Relaxed structures: MgSiO3

In MgSiO3, one O atom in 36 (site 2 of 2) was replaced by C or Br. All runs used one cell of 60 atoms, in which the atoms and the lattice relaxed.

C substituting for O (site 2 of 2) in MgSiO3 (Cmcm), 1 in 36, relaxed in r2SCAN:
60
Lattice="8.0976 0 0 -4.0488 -4.6275 -6.6581 4.0488 4.5512 -6.6062" pbc="T T T"
Si 0.003 -0.079 -13.254
Si 2.696 -0.079 -13.254
O 0.036 -0.758 -11.556
O 2.663 -0.758 -11.556
O 5.398 -0.721 -11.622
O 4.056 1.097 -10.331
O 6.741 1.097 -10.331
O 1.35 1.168 -10.327
Si 5.398 -0.059 -9.938
Si 2.717 -0.035 -9.9
Si 8.08 -0.035 -9.9
O 4.112 -1.193 -9.574
O 6.685 -1.193 -9.574
C 1.35 -1.201 -9.299
Mg -0.016 -2.532 -8.324
Mg 2.715 -2.532 -8.324
Mg 5.398 -2.431 -8.327
O 2.734 0.704 -8.272
O 5.398 0.652 -8.287
O 8.063 0.704 -8.272
Mg 4.059 2.186 -8.273
Mg 6.738 2.186 -8.273
Mg 9.447 2.169 -8.306
O 1.35 -1.108 -7.159
O 4.05 -1.177 -7.011
O 6.747 -1.177 -7.011
O 5.398 3.389 -6.964
O 8.072 3.39 -6.948
O 10.823 3.39 -6.948
Si 5.398 -0.053 -6.653
Si 2.716 0.001 -6.646
Si 8.081 0.001 -6.646
Si 9.447 4.529 -6.604
O -2.699 -3.486 -6.298
O -0.002 -3.476 -6.305
O 2.702 -3.476 -6.305
O 1.35 1.126 -6.26
O 4.062 1.118 -6.254
O 6.735 1.118 -6.254
Mg 5.398 2.299 -5.129
Mg -1.356 -2.228 -4.983
Mg 4.056 -2.228 -4.983
O 0.022 -0.717 -5.012
O 2.677 -0.717 -5.012
O 5.398 -0.697 -4.979
Mg 1.35 -2.265 -4.931
Mg 2.699 2.388 -4.914
Mg 8.098 2.388 -4.914
O 1.35 1.115 -3.699
O 4.039 1.11 -3.698
O 6.758 1.11 -3.698
Si 0.004 -0.033 -3.335
Si 2.696 -0.033 -3.335
Si 5.398 -0.031 -3.33
O 1.35 -1.183 -2.96
O 4.03 -1.176 -2.961
O 6.767 -1.176 -2.961
O 2.682 0.63 -1.666
O 5.398 0.57 -1.658
O 8.115 0.63 -1.666

C substituting for O (site 2 of 2) in MgSiO3 (Cmcm), 1 in 36, relaxed in PBEsol (doubtful: this method may have relaxed the cell to another structure than the given one):
60
Lattice="8.1312 0 0 -4.0656 -4.6511 -6.6424 4.0656 4.5732 -6.5898" pbc="T T T"
Si 0.004 -0.085 -13.209
Si 2.706 -0.085 -13.209
O 5.421 -0.725 -11.592
O 0.04 -0.756 -11.511
O 2.67 -0.756 -11.511
O 4.075 1.096 -10.304
O 6.766 1.096 -10.304
O 1.355 1.164 -10.286
Si 5.421 -0.062 -9.906
Si 2.717 -0.043 -9.84
Si 8.124 -0.043 -9.84
O 4.132 -1.209 -9.545
O 6.71 -1.209 -9.545
C 1.355 -1.181 -9.123
Mg -0.026 -2.586 -8.349
Mg 2.737 -2.586 -8.349
Mg 5.421 -2.443 -8.285
O 5.421 0.665 -8.262
Mg 9.486 2.18 -8.283
O 2.776 0.754 -8.245
O 8.065 0.754 -8.245
Mg 4.087 2.218 -8.246
Mg 6.755 2.218 -8.246
O 1.355 -1.06 -7.342
O 4.072 -1.174 -6.999
O 6.77 -1.174 -6.999
O 5.421 3.402 -6.934
O 8.103 3.401 -6.922
O 10.87 3.401 -6.922
Si 2.749 0.024 -6.649
Si 5.421 -0.041 -6.633
Si 8.092 0.024 -6.649
Si 9.486 4.551 -6.587
O -2.71 -3.496 -6.28
O 0.003 -3.486 -6.302
O 2.707 -3.486 -6.302
O 1.355 1.123 -6.255
O 4.086 1.134 -6.22
O 6.756 1.134 -6.22
Mg -1.357 -2.248 -4.976
Mg 4.068 -2.248 -4.976
O 0.042 -0.739 -5.037
O 2.668 -0.739 -5.037
O 5.421 -0.709 -4.968
Mg 5.421 2.326 -5.044
Mg 1.355 -2.307 -4.876
Mg 2.712 2.412 -4.903
Mg 8.129 2.412 -4.903
O 1.355 1.113 -3.7
O 4.049 1.106 -3.69
O 6.792 1.106 -3.69
Si 5.421 -0.051 -3.33
Si 0.009 -0.04 -3.342
Si 2.702 -0.04 -3.342
O 1.355 -1.199 -2.967
O 4.037 -1.194 -2.971
O 6.805 -1.194 -2.971
O 5.421 0.543 -1.665
O 2.683 0.615 -1.664
O 8.158 0.615 -1.664

C substituting for O (site 2 of 2) in MgSiO3 (Cmcm), 1 in 36, relaxed in r2SCAN+D3(BJ)-ATM:
60
Lattice="8.0806 0 0 -4.0403 -4.6117 -6.6406 4.0403 4.5397 -6.5917" pbc="T T T"
Si 0.004 -0.075 -13.222
Si 2.69 -0.075 -13.222
O 5.387 -0.716 -11.594
O 0.036 -0.752 -11.528
O 2.658 -0.752 -11.528
O 4.048 1.099 -10.306
O 6.727 1.099 -10.306
O 1.347 1.17 -10.303
Si 5.387 -0.056 -9.914
Si 2.711 -0.031 -9.876
Si 8.063 -0.031 -9.876
O 4.103 -1.189 -9.551
O 6.671 -1.189 -9.551
C 1.347 -1.196 -9.276
Mg -0.018 -2.518 -8.302
Mg 2.711 -2.518 -8.302
Mg 5.387 -2.42 -8.306
O 2.728 0.706 -8.252
O 5.387 0.653 -8.267
O 8.046 0.706 -8.252
Mg 4.051 2.185 -8.254
Mg 6.723 2.185 -8.254
Mg 9.427 2.169 -8.286
O 1.347 -1.104 -7.146
O 4.041 -1.175 -6.995
O 6.733 -1.175 -6.995
O 5.387 3.378 -6.949
O 8.056 3.379 -6.934
O 10.799 3.379 -6.934
Si 5.387 -0.051 -6.637
Si 2.711 0.003 -6.631
Si 8.063 0.003 -6.631
Si 9.427 4.518 -6.59
O -2.694 -3.471 -6.28
O -0.002 -3.461 -6.287
O 2.696 -3.461 -6.287
O 1.347 1.127 -6.244
O 4.053 1.119 -6.237
O 6.722 1.119 -6.237
Mg 5.387 2.292 -5.11
Mg -1.353 -2.223 -4.971
Mg 4.047 -2.223 -4.971
O 0.023 -0.714 -5.001
O 2.671 -0.714 -5.001
O 5.387 -0.694 -4.968
Mg 1.347 -2.26 -4.921
Mg 2.693 2.379 -4.905
Mg 8.081 2.379 -4.905
O 1.347 1.115 -3.691
O 4.031 1.111 -3.69
O 6.744 1.111 -3.69
Si 0.004 -0.032 -3.328
Si 2.69 -0.032 -3.328
Si 5.387 -0.029 -3.322
O 1.347 -1.181 -2.953
O 4.022 -1.173 -2.954
O 6.752 -1.173 -2.954
O 2.676 0.629 -1.661
O 5.387 0.57 -1.654
O 8.098 0.629 -1.661

C substituting for O (site 2 of 2) in MgSiO3 (Cmcm), 1 in 36, relaxed in HISS:
60
Lattice="8.0442 0 0 -4.0221 -4.6031 -6.6197 4.0221 4.5258 -6.5673" pbc="T T T"
Si 0.003 -0.08 -13.175
Si 2.678 -0.08 -13.175
O 5.363 -0.714 -11.553
O 0.038 -0.751 -11.489
O 2.643 -0.751 -11.489
O 1.341 1.148 -10.267
O 4.029 1.086 -10.273
O 6.696 1.086 -10.273
Si 5.363 -0.057 -9.882
Si 2.704 -0.032 -9.847
Si 8.021 -0.032 -9.847
O 4.083 -1.179 -9.52
O 6.643 -1.179 -9.52
C 1.341 -1.196 -9.252
Mg -0.016 -2.519 -8.265
Mg 2.697 -2.519 -8.265
Mg 5.363 -2.42 -8.282
Mg 9.385 2.156 -8.256
O 5.363 0.642 -8.241
O 2.714 0.691 -8.227
O 8.012 0.691 -8.227
Mg 4.031 2.172 -8.225
Mg 6.695 2.172 -8.225
O 1.341 -1.097 -7.105
O 4.022 -1.168 -6.969
O 6.703 -1.168 -6.969
O 5.363 3.375 -6.923
O 8.02 3.376 -6.906
O 10.75 3.376 -6.906
Si 5.363 -0.054 -6.615
Si 2.693 -0.004 -6.608
Si 8.032 -0.004 -6.608
Si 9.385 4.503 -6.564
O -2.681 -3.475 -6.26
O -0.003 -3.465 -6.268
O 2.684 -3.465 -6.268
O 1.341 1.115 -6.224
O 4.035 1.104 -6.22
O 6.691 1.104 -6.22
Mg 5.363 2.282 -5.115
Mg -1.347 -2.213 -4.953
Mg 4.029 -2.213 -4.953
O 0.02 -0.705 -4.978
O 2.662 -0.705 -4.978
O 5.363 -0.688 -4.95
Mg 1.341 -2.245 -4.917
Mg 2.681 2.373 -4.885
Mg 8.044 2.373 -4.885
O 1.341 1.105 -3.676
O 4.013 1.1 -3.675
O 6.712 1.1 -3.675
Si 0.003 -0.033 -3.315
Si 2.678 -0.033 -3.315
Si 5.363 -0.029 -3.31
O 1.341 -1.169 -2.941
O 4.006 -1.164 -2.942
O 6.719 -1.164 -2.942
O 2.665 0.622 -1.655
O 8.061 0.622 -1.655
O 5.363 0.563 -1.647

C substituting for O (site 2 of 2) in MgSiO3 (Cmcm), 1 in 36, relaxed in HSE06 (doubtful: this method may have relaxed the cell to another structure than the given one):
60
Lattice="8.092 0 0 -4.046 -4.639 -6.6231 4.046 4.5561 -6.5671" pbc="T T T"
Si 0.004 -0.089 -13.167
Si 2.694 -0.089 -13.167
O 5.395 -0.727 -11.556
O 0.04 -0.759 -11.474
O 2.657 -0.759 -11.474
O 1.349 1.144 -10.254
O 4.056 1.083 -10.275
O 6.733 1.083 -10.275
Si 5.395 -0.064 -9.876
Si 2.709 -0.045 -9.81
Si 8.081 -0.045 -9.81
O 4.112 -1.2 -9.514
O 6.677 -1.2 -9.514
C 1.349 -1.184 -9.099
Mg -0.023 -2.586 -8.323
Mg 2.721 -2.586 -8.323
Mg 5.395 -2.439 -8.26
Mg 9.441 2.165 -8.26
O 2.763 0.746 -8.221
O 5.395 0.66 -8.237
O 8.027 0.746 -8.221
Mg 4.066 2.205 -8.215
Mg 6.723 2.205 -8.215
O 1.349 -1.052 -7.307
O 4.052 -1.165 -6.977
O 6.737 -1.165 -6.977
O 5.395 3.396 -6.91
O 8.063 3.395 -6.898
O 10.818 3.395 -6.898
Si 2.732 0.018 -6.63
Si 5.395 -0.043 -6.612
Si 8.058 0.018 -6.63
Si 9.441 4.533 -6.564
O -2.697 -3.495 -6.261
O 0.002 -3.486 -6.284
O 2.695 -3.486 -6.284
O 1.349 1.11 -6.236
O 4.066 1.12 -6.202
O 6.724 1.12 -6.202
Mg -1.35 -2.237 -4.961
Mg 4.048 -2.237 -4.961
O 0.04 -0.736 -5.018
O 2.657 -0.736 -5.018
O 5.395 -0.708 -4.951
Mg 5.395 2.318 -5.047
Mg 1.349 -2.293 -4.857
Mg 2.7 2.406 -4.885
Mg 8.09 2.406 -4.885
O 1.349 1.102 -3.69
O 4.03 1.095 -3.678
O 6.759 1.095 -3.678
Si 5.395 -0.051 -3.319
Si 0.008 -0.041 -3.33
Si 2.689 -0.041 -3.33
O 1.349 -1.189 -2.954
O 4.018 -1.185 -2.96
O 6.771 -1.185 -2.96
O 5.395 0.539 -1.659
O 2.671 0.613 -1.659
O 8.119 0.613 -1.659

Br substituting for O (site 2 of 2) in MgSiO3 (Cmcm), 1 in 36, relaxed in r2SCAN:
60
Lattice="8.1848 0 0 -4.0924 -4.5648 -6.6981 4.0924 4.735 -6.8145" pbc="T T T"
O -0.016 -0.496 -11.87
O 2.744 -0.496 -11.87
O 5.457 -0.511 -11.862
O 1.364 1.312 -10.51
O 4.137 1.368 -10.528
O 6.776 1.368 -10.528
Si 2.859 0.28 -10.171
Si 8.054 0.28 -10.171
Si 5.457 0.159 -10.147
O 4.169 -0.95 -9.821
O 6.744 -0.95 -9.821
Br 1.364 -1.416 -9.701
Mg 5.457 -2.318 -8.607
O 5.457 0.824 -8.45
Mg 9.549 2.341 -8.531
Mg 4.087 2.36 -8.467
Mg 6.827 2.36 -8.467
O 2.744 0.839 -8.443
O 8.169 0.839 -8.443
Mg -0.06 -2.478 -8.032
Mg 2.788 -2.478 -8.032
O 4.082 -1.056 -7.161
O 6.831 -1.056 -7.161
O 5.457 3.567 -7.222
O 8.171 3.572 -7.205
O 10.926 3.572 -7.205
O 1.364 -1.029 -7.08
Si 5.457 0.064 -6.786
Si 9.549 4.655 -6.808
Si -4.087 -4.561 -6.698
Si -1.37 -4.561 -6.698
Si 2.722 0.125 -6.742
Si 8.191 0.125 -6.742
O 4.105 1.236 -6.377
O 6.808 1.236 -6.377
O 1.364 1.257 -6.358
O -2.728 -3.422 -6.314
O -0.006 -3.42 -6.293
O 2.734 -3.42 -6.293
Mg 5.457 2.538 -5.474
Mg -1.377 -2.106 -5.06
Mg 4.105 -2.106 -5.06
O 0.002 -0.621 -5.08
O 2.727 -0.621 -5.08
O 5.457 -0.626 -5.1
Mg 1.364 -2.117 -4.996
Mg 2.735 2.51 -5.002
Mg 8.178 2.51 -5.002
O 4.041 1.093 -3.76
O 6.872 1.093 -3.76
O 1.364 1.196 -3.733
Si -0.01 0.015 -3.387
Si 2.738 0.015 -3.387
Si 5.457 0.027 -3.392
O 4.094 -1.161 -3.022
O 6.819 -1.161 -3.022
O 1.364 -1.113 -3.026
O 2.706 0.67 -1.67
O 8.207 0.67 -1.67
O 5.457 0.63 -1.645

Br substituting for O (site 2 of 2) in MgSiO3 (Cmcm), 1 in 36, relaxed in PBEsol:
60
Lattice="8.2296 0 0 -4.1148 -4.5606 -6.688 4.1148 4.7744 -6.8341" pbc="T T T"
O -0.013 -0.454 -11.852
O 2.756 -0.454 -11.852
O 5.486 -0.474 -11.861
O 1.372 1.323 -10.501
O 4.165 1.416 -10.529
O 6.808 1.416 -10.529
Si 5.486 0.196 -10.155
Si 2.881 0.317 -10.183
Si 8.092 0.317 -10.183
Br 1.372 -1.404 -9.752
O 4.174 -0.917 -9.83
O 6.799 -0.917 -9.83
Mg 5.486 -2.31 -8.576
O 2.755 0.849 -8.47
O 5.486 0.85 -8.458
O 8.218 0.849 -8.47
Mg 4.107 2.391 -8.487
Mg 6.866 2.391 -8.487
Mg 9.601 2.366 -8.539
Mg -0.056 -2.47 -8.039
Mg 2.799 -2.47 -8.039
O 4.103 -1.048 -7.168
O 6.87 -1.048 -7.168
O 5.486 3.609 -7.23
O 8.211 3.605 -7.21
O 10.991 3.605 -7.21
O 1.372 -1.028 -7.107
Si 2.736 0.139 -6.751
Si 5.486 0.084 -6.797
Si 8.237 0.139 -6.751
Si 9.601 4.699 -6.82
Si -1.377 -4.551 -6.679
Si 4.12 -4.551 -6.679
O 1.372 1.28 -6.384
O 4.121 1.264 -6.393
O 6.852 1.264 -6.393
O -2.743 -3.405 -6.293
O -0.006 -3.409 -6.278
O 2.749 -3.409 -6.278
Mg 5.486 2.558 -5.513
Mg -1.382 -2.081 -5.066
Mg 4.125 -2.081 -5.066
O 0.005 -0.6 -5.087
O 2.738 -0.6 -5.087
O 5.486 -0.597 -5.106
Mg 1.372 -2.106 -4.987
Mg 2.749 2.535 -5.019
Mg 8.224 2.535 -5.019
O 4.059 1.127 -3.74
O 6.914 1.127 -3.74
O 1.372 1.22 -3.73
Si -0.006 0.029 -3.384
Si 2.749 0.029 -3.384
Si 5.486 0.037 -3.39
O 4.119 -1.157 -3.031
O 6.854 -1.157 -3.031
O 1.372 -1.108 -3.029
O 2.719 0.674 -1.663
O 8.254 0.674 -1.663
O 5.486 0.64 -1.642

Br substituting for O (site 2 of 2) in MgSiO3 (Cmcm), 1 in 36, relaxed in r2SCAN+D3(BJ)-ATM:
60
Lattice="8.1648 0 0 -4.0824 -4.5553 -6.6859 4.0824 4.7135 -6.7941" pbc="T T T"
O -0.016 -0.506 -11.844
O 2.738 -0.506 -11.844
O 5.443 -0.52 -11.833
O 1.361 1.306 -10.489
O 4.126 1.357 -10.504
O 6.76 1.357 -10.504
Si 5.443 0.149 -10.122
Si 2.851 0.271 -10.146
Si 8.035 0.271 -10.146
O 4.159 -0.96 -9.794
O 6.727 -0.96 -9.794
Br 1.361 -1.417 -9.674
Mg 5.443 -2.314 -8.585
Mg 9.526 2.331 -8.504
O 2.737 0.831 -8.42
O 5.443 0.814 -8.43
O 8.149 0.831 -8.42
Mg 4.077 2.349 -8.445
Mg 6.809 2.349 -8.445
Mg -0.063 -2.472 -8.017
Mg 2.784 -2.472 -8.017
O 5.443 3.546 -7.202
O 8.152 3.551 -7.185
O 10.899 3.551 -7.185
O 4.073 -1.061 -7.143
O 6.813 -1.061 -7.143
O 1.361 -1.033 -7.061
Si 5.443 0.058 -6.769
Si 9.526 4.635 -6.788
Si -4.077 -4.553 -6.686
Si -1.367 -4.553 -6.686
Si 2.715 0.12 -6.726
Si 8.171 0.12 -6.726
O 4.095 1.229 -6.361
O 6.792 1.229 -6.361
O -2.722 -3.413 -6.305
O -0.004 -3.413 -6.282
O 2.726 -3.413 -6.282
O 1.361 1.252 -6.34
Mg 5.443 2.519 -5.45
O 0.001 -0.624 -5.068
O 2.72 -0.624 -5.068
O 5.443 -0.628 -5.087
Mg -1.374 -2.108 -5.048
Mg 1.361 -2.119 -4.991
Mg 4.096 -2.108 -5.048
Mg 2.728 2.494 -4.988
Mg 8.158 2.494 -4.988
O 4.032 1.091 -3.756
O 6.855 1.091 -3.756
O 1.361 1.19 -3.726
Si -0.009 0.011 -3.38
Si 2.731 0.011 -3.38
Si 5.443 0.025 -3.384
O 4.084 -1.16 -3.013
O 6.803 -1.16 -3.013
O 1.361 -1.115 -3.017
O 2.7 0.666 -1.667
O 8.187 0.666 -1.667
O 5.443 0.626 -1.643
